Ge2ZrSnO6 (Amm2)

This crystal was modelled from Pb2ZrTiO6 (Amm2; itself made from PbTiO3 by substitution) by replacing Ti by Sn, then replacing Pb by Ge.

How was it computed?
PBEsol: plane-wave DFT (VASP), gave the structure
HSE06@PBE: hybrid DFT (GPAW), at the PBEsol geometry

Computing times, on virtual CPUs of a shared server
Method | k-points | One run
PBEsol (VASP) | 7×5×5 | not given
LAK (VASP) | 7×5×5 | not given
HSE06@PBE (GPAW) | 4×3×3 | 3 min on 4 CPUs
One run is the wall time to compute the 10-atom cell from scratch, at fixed geometry with those k-points, plus any analysis of its bands, orbitals and charges, which differs between methods.

A machine-learned potential finds that this structure, once disturbed, distorts and gains at least 146 meV per atom. The HSE06@PBE k-mesh misses a band edge, which was reached by a step of 0.43 eV along the PBEsol bands.

What does the calculation predict?
Band gap (eV): PBEsol gives 1.52, HSE06@PBE gives 2.71
Formation energy (eV/atom): PBEsol gives −1.809
Volume per atom (Å³): PBEsol gives 13.51
Harmonic-mean electron mass (m_e): PBEsol gives 0.439

In PBEsol the gap is indirect; the valence edge is mainly O p and Ge s; the conduction edge is mainly Ge p.

What is known of its stability?
At 0 K, the machine-learned potential SevenNet-l3i5 finds it unstable, with imaginary vibration at the zone centre (down to 199i cm⁻¹).

Where are the atoms?
The crystal is orthorhombic (Amm2). Its primitive cell in JSON:
{"lattice_angstrom": [[0.0, 0.0, 3.9486], [0.2538, -5.8513, 0.0], [5.8538, -0.1876, 0.0]], "species": ["O", "O", "O", "O", "O", "O", "Sn", "Zr", "Ge", "Ge"], "fractional": [[0.0, 0.0225, 0.0225], [0.5, 0.277, 0.7658], [0.5, 0.7438, 0.7438], [0.0, 0.5249, 0.5249], [0.5, 0.7658, 0.277], [0.5, 0.229, 0.229], [0.5, 0.9762, 0.9762], [0.5, 0.4477, 0.4477], [0.0, 0.4416, 0.8813], [0.0, 0.8813, 0.4416]]}